Relaxed structures: Hf2ZnC

The outermost plane of Zn on both faces of a (10-10) film of Hf2ZnC was replaced by In, Sn or Pb. The film has 24 atoms in its cell. They relaxed, at the in-plane lattice that an earlier step gave it.

A (10-10) film of Hf2ZnC, about 8 Å thick (on the ordered crystal's own axes), relaxed in PBEsol:
24
Lattice="3.2319 0 0 0 14.1041 0 0 0 20.4608" pbc="T T F"
Hf 0 8.899 6.873
Hf 0 12.257 6.873
Zn 0 3.526 7.066
C 1.616 7.554 7.41
C 1.616 13.602 7.41
Hf 0 0.889 8.192
Hf 0 6.163 8.192
Zn 1.616 3.526 9.015
Zn 0 10.578 9.073
Hf 1.616 8.414 9.563
Hf 1.616 12.742 9.563
C 0 0 10.23
C 0 7.052 10.23
Hf 1.616 1.362 10.898
Hf 1.616 5.69 10.898
Zn 0 3.526 11.388
Zn 1.616 10.578 11.446
Hf 0 7.941 12.269
Hf 0 13.215 12.269
C 1.616 0.502 13.051
C 1.616 6.55 13.051
Zn 0 10.578 13.395
Hf 0 1.847 13.588
Hf 0 5.205 13.588

A (10-10) film of Hf2ZnC, about 8 Å thick (on the ordered crystal's own axes), relaxed in r2SCAN:
24
Lattice="3.2319 0 0 0 14.1041 0 0 0 20.4608" pbc="T T F"
Hf 0 8.892 6.826
Hf 0 12.264 6.826
Zn 0 3.526 7.024
C 1.616 7.551 7.374
C 1.616 13.605 7.374
Hf 0 0.901 8.174
Hf 0 6.151 8.174
Zn 1.616 3.526 8.997
Zn 0 10.578 9.031
Hf 1.616 8.417 9.55
Hf 1.616 12.739 9.55
C 0 0 10.23
C 0 7.052 10.23
Hf 1.616 1.365 10.91
Hf 1.616 5.687 10.91
Zn 0 3.526 11.43
Zn 1.616 10.578 11.464
Hf 0 7.953 12.287
Hf 0 13.203 12.287
C 1.616 0.499 13.087
C 1.616 6.553 13.087
Zn 0 10.578 13.437
Hf 0 1.84 13.635
Hf 0 5.212 13.635

A (10-10) film of Hf2ZnC, about 8 Å thick (on the ordered crystal's own axes), with In for the outermost Zn, relaxed in PBEsol:
24
Lattice="3.2319 0 0 0 14.1041 0 0 0 19.715" pbc="T T F"
In 0 3.526 6.273
Hf 0 8.913 6.496
Hf 0 12.243 6.496
C 1.616 7.569 7.037
C 1.616 13.587 7.037
Hf 0 0.891 7.791
Hf 0 6.161 7.791
Zn 1.616 3.526 8.678
Zn 0 10.578 8.716
Hf 1.616 8.413 9.181
Hf 1.616 12.743 9.181
C 0 0 9.857
C 0 7.052 9.857
Hf 1.616 1.361 10.534
Hf 1.616 5.691 10.534
Zn 0 3.526 10.999
Zn 1.616 10.578 11.037
Hf 0 7.943 11.923
Hf 0 13.213 11.923
C 1.616 0.517 12.678
C 1.616 6.535 12.678
Hf 0 1.861 13.219
Hf 0 5.191 13.219
In 0 10.578 13.442

A (10-10) film of Hf2ZnC, about 8 Å thick (on the ordered crystal's own axes), with In for the outermost Zn, relaxed in r2SCAN:
24
Lattice="3.2319 0 0 0 14.1041 0 0 0 19.715" pbc="T T F"
In 0 3.526 6.223
Hf 0 8.907 6.456
Hf 0 12.249 6.456
C 1.616 7.568 7.007
C 1.616 13.588 7.007
Hf 0 0.906 7.771
Hf 0 6.146 7.771
Zn 1.616 3.526 8.67
Zn 0 10.578 8.688
Hf 1.616 8.414 9.171
Hf 1.616 12.742 9.171
C 0 0 9.857
C 0 7.052 9.857
Hf 1.616 1.362 10.544
Hf 1.616 5.69 10.544
Zn 0 3.526 11.027
Zn 1.616 10.578 11.045
Hf 0 7.958 11.944
Hf 0 13.198 11.944
C 1.616 0.516 12.708
C 1.616 6.536 12.708
Hf 0 1.855 13.259
Hf 0 5.197 13.259
In 0 10.578 13.492

A (10-10) film of Hf2ZnC, about 8 Å thick (on the ordered crystal's own axes), with Sn for the outermost Zn, relaxed in PBEsol:
24
Lattice="3.2319 0 0 0 14.1041 0 0 0 19.715" pbc="T T F"
Sn 0 3.526 6.297
Hf 0 8.909 6.502
Hf 0 12.247 6.502
C 1.616 7.555 7.034
C 1.616 13.601 7.034
Hf 0 0.916 7.78
Hf 0 6.136 7.78
Zn 1.616 3.526 8.687
Zn 0 10.578 8.765
Hf 1.616 8.401 9.161
Hf 1.616 12.755 9.161
C 0 0 9.857
C 0 7.052 9.857
Hf 1.616 1.349 10.554
Hf 1.616 5.703 10.554
Zn 0 3.526 10.95
Zn 1.616 10.578 11.028
Hf 0 7.968 11.935
Hf 0 13.188 11.935
C 1.616 0.503 12.68
C 1.616 6.549 12.68
Hf 0 1.857 13.213
Hf 0 5.195 13.213
Sn 0 10.578 13.418

A (10-10) film of Hf2ZnC, about 8 Å thick (on the ordered crystal's own axes), with Sn for the outermost Zn, relaxed in r2SCAN:
24
Lattice="3.2319 0 0 0 14.1041 0 0 0 19.715" pbc="T T F"
Sn 0 3.526 6.245
Hf 0 8.9 6.463
Hf 0 12.256 6.463
C 1.616 7.553 7.004
C 1.616 13.603 7.004
Hf 0 0.933 7.763
Hf 0 6.119 7.763
Zn 1.616 3.526 8.671
Zn 0 10.578 8.735
Hf 1.616 8.4 9.152
Hf 1.616 12.756 9.152
C 0 0 9.857
C 0 7.052 9.857
Hf 1.616 1.348 10.563
Hf 1.616 5.704 10.563
Zn 0 3.526 10.98
Zn 1.616 10.578 11.044
Hf 0 7.985 11.952
Hf 0 13.171 11.952
C 1.616 0.501 12.711
C 1.616 6.551 12.711
Hf 0 1.848 13.251
Hf 0 5.204 13.251
Sn 0 10.578 13.47

A (10-10) film of Hf2ZnC, about 8 Å thick (on the ordered crystal's own axes), with Pb for the outermost Zn, relaxed in PBEsol:
24
Lattice="3.2319 0 0 0 14.1041 0 0 0 19.715" pbc="T T F"
Pb 0 3.526 6.146
Hf 0 8.911 6.514
Hf 0 12.245 6.514
C 1.616 7.555 7.039
C 1.616 13.601 7.039
Hf 0 0.913 7.791
Hf 0 6.139 7.791
Zn 1.616 3.526 8.654
Zn 0 10.578 8.784
Hf 1.616 8.403 9.168
Hf 1.616 12.753 9.168
C 0 0 9.857
C 0 7.052 9.857
Hf 1.616 1.351 10.547
Hf 1.616 5.701 10.547
Zn 0 3.526 10.931
Zn 1.616 10.578 11.061
Hf 0 7.965 11.924
Hf 0 13.191 11.924
C 1.616 0.503 12.676
C 1.616 6.549 12.676
Hf 0 1.859 13.201
Hf 0 5.193 13.201
Pb 0 10.578 13.569

A (10-10) film of Hf2ZnC, about 8 Å thick (on the ordered crystal's own axes), with Pb for the outermost Zn, relaxed in r2SCAN:
24
Lattice="3.2319 0 0 0 14.1041 0 0 0 19.715" pbc="T T F"
Pb 0 3.526 6.097
Hf 0 8.9 6.475
Hf 0 12.256 6.475
C 1.616 7.55 7.006
C 1.616 13.606 7.006
Hf 0 0.932 7.776
Hf 0 6.12 7.776
Zn 1.616 3.526 8.641
Zn 0 10.578 8.753
Hf 1.616 8.401 9.156
Hf 1.616 12.755 9.156
C 0 0 9.857
C 0 7.052 9.857
Hf 1.616 1.349 10.558
Hf 1.616 5.703 10.558
Zn 0 3.526 10.962
Zn 1.616 10.578 11.074
Hf 0 7.984 11.939
Hf 0 13.172 11.939
C 1.616 0.498 12.709
C 1.616 6.554 12.709
Hf 0 1.848 13.24
Hf 0 5.204 13.24
Pb 0 10.578 13.618
